Relaxed structures: In2GaAlN4

In In2GaAlN4, one Ga atom in 4 was replaced by Fe or Zn. All runs used one cell of 32 atoms, in which the atoms and the lattice relaxed.

Fe substituting for Ga in In2GaAlN4 (P21), 1 in 4, spin-polarized, relaxed in PBEsol:
32
Lattice="3.3268 -0.0007 5.8493 -6.6505 5.3538 -0.0011 -6.6494 -5.3524 -0.0005" pbc="T T T"
N -4.187 -1.963 0.313
N -7.417 -1.895 0.315
N -7.447 3.446 0.316
N -4.213 3.404 0.316
Ga -10.821 0.025 0.464
Al -7.466 0.023 0.472
Ga -4.17 0.015 0.462
Al -0.821 0.019 0.471
In -7.487 -2.66 2.341
N -7.482 0.545 2.276
N -0.831 0.549 2.272
N -10.804 0.572 2.306
N -4.156 0.553 2.308
In -7.481 2.693 2.349
In -4.152 -2.647 2.363
In -4.15 2.693 2.354
In -9.142 0.018 3.492
In -5.825 0.015 3.492
In -2.486 0.019 3.494
In 0.828 0.025 3.487
N -5.819 3.239 3.538
N -5.827 -2.135 3.571
N -2.487 -2.127 3.57
N -2.488 3.225 3.567
Fe -5.809 -2.658 5.411
Al -2.496 -2.655 5.372
Ga -5.807 2.697 5.382
Al -2.505 2.701 5.371
N -5.78 0.717 5.533
N 0.867 0.713 5.536
N -9.182 0.774 5.524
N -2.529 0.775 5.526

Zn substituting for Ga in In2GaAlN4 (P21), 1 in 4, relaxed in PBEsol:
32
Lattice="3.3132 -0.0025 5.8444 -6.6344 5.3806 0.0035 -6.6333 -5.3792 0.0075" pbc="T T T"
N -4.172 -1.981 0.32
N -7.357 -1.88 0.345
N -4.247 3.448 0.341
N -7.429 3.454 0.323
Ga -10.802 0.014 0.473
Al -7.442 0.021 0.48
Ga -4.144 0.005 0.459
Al -0.829 0.006 0.464
In -7.471 -2.681 2.331
N -10.779 0.582 2.317
N -7.472 0.57 2.284
N -4.147 0.57 2.308
N -0.834 0.551 2.271
In -4.147 2.706 2.338
In -4.147 -2.664 2.365
In -7.464 2.71 2.351
N -5.816 -2.112 3.523
In -9.12 0.011 3.505
In -5.815 0.006 3.499
In -2.485 0.019 3.502
In 0.826 0.026 3.5
N -5.805 3.259 3.545
N -2.481 -2.127 3.574
N -2.486 3.242 3.563
Zn -5.805 -2.692 5.424
Al -2.498 -2.672 5.381
Ga -5.797 2.704 5.388
Al -2.5 2.711 5.377
N -5.773 0.722 5.536
N 0.856 0.654 5.539
N -9.173 0.78 5.528
N -2.521 0.782 5.527
